Computed properties of Ti4Se5Te3 (P3m1)

This crystal was modelled from Mo4Se5Te3 (P3m1; itself made from MoSe2 by substitution) by replacing Mo by Ti.

We optimised the atoms and lattice with plane-wave r2SCAN+rVV10 in our DFT code, keeping the symmetry. For comparison we relaxed it with rVV10 (our DFT code) and BEEF-vdW (VASP).

Computing times, on virtual CPUs of a shared AMD EPYC server
Method | k-points | One run
r2SCAN+rVV10 (our DFT code) | 10×10×1 | 70 s on 1 CPU
rVV10 (our DFT code) | 10×10×1 | 39 s on 1 CPU
BEEF-vdW (VASP) | 10×10×1 | not given
One run is the wall time to compute the 12-atom cell from scratch, at fixed geometry with those k-points, plus any analysis of its bands, orbitals and charges, which differs between methods.

BEEF-vdW is a GGA with nonlocal correlation for dispersion forces, fitted with surface chemistry in mind. The density of states is a broadened average over interpolated bands, and can be 20% or more from the value at the Fermi level itself.

data_Ti4Se5Te3
_symmetry_space_group_name_H-M 'P3m1'
_symmetry_Int_Tables_number 156
_cell_length_a 3.583
_cell_length_b 3.583
_cell_length_c 26.263
_cell_angle_alpha 90
_cell_angle_beta 90
_cell_angle_gamma 120
loop_
_atom_site_label
_atom_site_fract_x
_atom_site_fract_y
_atom_site_fract_z
Se1 0.6667 0.3333 0.1899
Se2 0.3333 0.6667 0.3097
Se3 0.6667 0.3333 0.0701
Se4 0.6667 0.3333 0.6826
Se5 0.6667 0.3333 0.5629
Ti1 0.6667 0.3333 0.3659
Ti2 0.3333 0.6667 0.1301
Ti3 0.6667 0.3333 0.8763
Ti4 0.3333 0.6667 0.6227
Te1 0.3333 0.6667 0.4375
Te2 0.3333 0.6667 0.9452
Te3 0.3333 0.6667 0.8072

At 0 K, r2SCAN+rVV10 finds no imaginary vibration at the zone centre, though rVV10 finds a vibration that is very soft or unstable.

Formation energy (eV/atom): r2SCAN+rVV10 gives −0.989, rVV10 gives −0.787, BEEF-vdW gives −0.818
Volume per atom (Å³): r2SCAN+rVV10 gives 24.33, rVV10 gives 24.86, BEEF-vdW gives 26.05
Density of states within 0.4 eV of E_F (states/eV per atom): r2SCAN+rVV10 gives 0.53, rVV10 gives 0.69, BEEF-vdW gives 0.65
Highest phonon at Γ (cm⁻¹): r2SCAN+rVV10 gives 311, rVV10 gives 283

It has no band gap in r2SCAN+rVV10, and the states at the Fermi level are mainly Ti d.